Au7Ni2 (P-31m)

This crystal was modelled from Au7Cu2 (P-31m) by replacing Cu by Ni.

How was it computed?
The geometry is from r2SCAN (our DFT code, 500 eV cutoff) under symmetry constraints. Single-point runs followed with the hybrid HSE06 (our DFT code). Values from PBEsol (our DFT code) and the machine-learned potential SevenNet-l3i5 follow a separate relaxation.

Computing times, on virtual CPUs of a shared AMD EPYC server
Method | k-points | One run
r2SCAN (our DFT code) | 8×8×5 | 1.8 min on 1 CPU
r2SCAN (VASP) | 8×8×5 | not given
PBEsol (our DFT code) | 8×8×5 | 56 s on 1 CPU
TM (VASP) | 8×8×5 | not given
r2SCAN (our DFT code, second run) | 8×8×5 | 43 s on 1 CPU
HSE06 (our DFT code) | 8×8×5 | 2.7 min on 8 CPUs
SevenNet-l3i5 | n/a | under 1 s on 1 CPU
PBEsol+DMFT (w2dynamics) | 8×8×6 | not given
One run is the wall time to compute the 9-atom cell from scratch, at fixed geometry with those k-points, plus any analysis of its bands, orbitals and charges, which differs between methods. DMFT's k-points and times are for primitive cells, which can have fewer atoms, and one run covers its bands and all the iterations of its loop.

The properties listed below are for a state with no moment on Ni. HSE06 tends to make a metal's bands too wide and its moments too large, so a GGA is often nearer to measurement. The density of states is a broadened average over interpolated bands, and can be 20% or more from the value at the Fermi level itself. A review of the runs doubts the density of states, as the average over energy may be far from the value at the Fermi level itself, and can even change the other way.

Where are the atoms?
The crystal is trigonal (P-31m). Its primitive cell in extended XYZ format, in Å:
9
Lattice="4.9598 0 0 -2.4799 4.2953 0 0 0 6.7974" pbc="T T T"
Ni 0 2.864 0
Ni 2.48 1.432 0
Au 0 0 0
Au 1.7 0 2.176
Au 3.26 0 4.621
Au -0.85 1.472 2.176
Au -1.63 2.823 4.621
Au 1.63 2.823 2.176
Au 0.85 1.472 4.621

What does the calculation predict?
Property | r2SCAN | HSE06 | PBEsol | SevenNet-l3i5
Formation energy (eV/atom) | 0.104 | n/a | 0.080 | 0.127
Volume per atom (Å³) | 16.09 | n/a | 15.67 | 16.99
Bulk modulus (GPa) | n/a | n/a | 181 | 112
Density of states at E_F (states/eV per atom) | 0.59 | 0.38 | 0.61 | n/a
Shear modulus (GPa) | n/a | n/a | 35 | 9
Debye temperature from elasticity (K) | n/a | n/a | 191 | 98
Highest phonon at Γ (cm⁻¹) | n/a | n/a | 195 | 133

It has no band gap in r2SCAN, and the states at the Fermi level are mainly Ni d. It has none in HSE06 either. Dynamical mean-field theory (PBEsol+DMFT in w2dynamics; U = 8.5 eV and J = 0.93 eV on Ni d) describes the paramagnet at 600 K. Such results depend on U and J. The paramagnet is a Fermi liquid. It has a mass enhancement of 2.7 and no large unscreened d moment.

What is known of its stability?
At 0 K, PBEsol finds no imaginary vibration at the zone centre. In r2SCAN it is unstable against its elements.